Relaxed structures: KScHf2O6

In KScHf2O6, every Hf atom was replaced by Ti, Zr or Sn. Each began in the structure of KScHf2O6, and the atoms and the lattice relaxed within its symmetry.

KScZr2O6 (P4/mmm), unstable to distortion according to a learned potential, relaxed in PBE (VASP):
{"group": "P4/mmm", "cell": {"a": 4.084, "c": 8.262}, "sites": [["K", "1c", 0.5, 0.5, 0], ["O", "1a", 0, 0, 0], ["O", "1b", 0, 0, 0.5], ["O", "4i", 0, 0.5, 0.2989], ["Sc", "1d", 0.5, 0.5, 0.5], ["Zr", "2g", 0, 0, 0.255]]}

KScTi2O6 (P4/mmm), held on the lattice of KScHf2O6, relaxed in PBE (VASP):
{"group": "P4/mmm", "cell": {"a": 4.056, "c": 8.182}, "sites": [["K", "1c", 0.5, 0.5, 0], ["O", "1a", 0, 0, 0], ["O", "1b", 0, 0, 0.5], ["O", "4i", 0, 0.5, 0.2937], ["Sc", "1d", 0.5, 0.5, 0.5], ["Ti", "2g", 0, 0, 0.2606]]}
